Crystal record: MgSn2Sb2 (Cmc21)

The starting structure is a calculated one from the Open Quantum Materials Database.

Method
Our DFT code relaxed the cell in r2SCAN, with our DFT code's soft PAW datasets, plane waves to 500 eV, Gaussian smearing of 0.1 eV. A copy was also relaxed with PBEsol (our DFT code).

Computing times, on virtual CPUs of a shared AMD EPYC server
Method | k-points | One run
r2SCAN (our DFT code) | 6×4×6 | 2.8 min on 1 CPU
r2SCAN (VASP) | 6×4×6 | not given
PBEsol (our DFT code) | 6×4×6 | 94 s on 1 CPU
OFR2 (VASP) | 6×4×6 | not given
r2SCAN+SOC (our DFT code) | 6×4×6 | 2.9 min on 4 CPUs
One run is the wall time to compute the 10-atom cell from scratch, at fixed geometry with those k-points, plus any analysis of its bands, orbitals and charges, which differs between methods.

The density of states is a broadened average over interpolated bands, and can be 20% or more from the value at the Fermi level itself.

Structure
The crystal is orthorhombic (Cmc21). Its primitive cell in JSON:
{"lattice_angstrom": [[4.6776, 0.0, 0.0], [0.0, 0.0, 7.1992], [2.3388, -8.7058, 0.0]], "species": ["Mg", "Mg", "Sn", "Sn", "Sn", "Sn", "Sb", "Sb", "Sb", "Sb"], "fractional": [[0.0951, 0.4902, 0.8099], [0.9049, 0.9902, 0.1901], [0.3092, 0.6716, 0.3815], [0.6908, 0.1716, 0.6185], [0.4671, 0.3058, 0.0658], [0.5329, 0.8058, 0.9342], [0.0693, 0.0922, 0.8614], [0.9307, 0.5921, 0.1386], [0.3162, 0.0957, 0.3676], [0.6838, 0.5957, 0.6324]]}

Properties
Property | Method and value
Formation energy (eV/atom) | r2SCAN gives −0.021, PBEsol gives −0.080
Volume per atom (Å³) | r2SCAN gives 29.32, PBEsol gives 27.44
Bulk modulus (GPa) | PBEsol gives 35
Density of states at E_F (states/eV per atom) | r2SCAN gives 0.15, PBEsol gives 0.27

It has no band gap in r2SCAN, and the states at the Fermi level are mainly Sn p and Sb p. With 8×6×8 k-points in place of 6×4×6, r2SCAN gives a density of states at E_F of 0.19 states/eV per atom. The machine-learned potential SevenNet-l3i5 has no result, as it relaxes the parent to another structure.

Stability
At 0 K, PBEsol finds no imaginary vibration at the zone centre.